Hg4Zn2S3Te3 (Pm)

This crystal was derived from Hg4Zn2Se3Te3 (Pm; itself made from HgTe by substitution) by replacing Se by S.

Structure relaxed by PBEsol in the program VASP. Relaxed separately: the machine-learned potential PET-OMAD-S.

Computing times, on virtual CPUs of a shared server
Method | k-points | One run
PBEsol (VASP) | 4×6×3 | 3.5 min on 4 CPUs
mBJ (VASP) | 4×6×3 | 2.9 min on 12 CPUs
PET-OMAD-S | n/a | under 1 s on 1 CPU
One run is the wall time to compute the 12-atom cell from scratch, at fixed geometry with those k-points, plus any analysis of its bands, orbitals and charges, which differs between methods.

The formation energy's elemental references include the S8 molecule.

The crystal is monoclinic, Pm (No. 6), with a = 7.347 Å, b = 4.258 Å, c = 10.544 Å, β = 90.1°. Its sites are Zn 1b (0.506, 1/2, 0.0292), 1b (0.849, 1/2, 0.3161); S 1b (0.822, 1/2, 0.0957), 1b (0.152, 1/2, 0.3889), 1a (0.357, 0, 0.0801); Te 1b (0.475, 1/2, 0.7773), 1a (0.687, 0, 0.4103), 1a (0.006, 0, 0.7577); Hg 1a (0.007, 0, 0.0232), 1b (0.152, 1/2, 0.6256), 1a (0.333, 0, 0.3222), 1a (0.654, 0, 0.6737).

Property | PBEsol | PET-OMAD-S
Formation energy (eV/atom) | −0.249 | −0.256
Volume per atom (Å³) | 27.49 | 27.34

It has no band gap in PBEsol.

At 0 K, PET-OMAD-S finds a vibration that is very soft or unstable.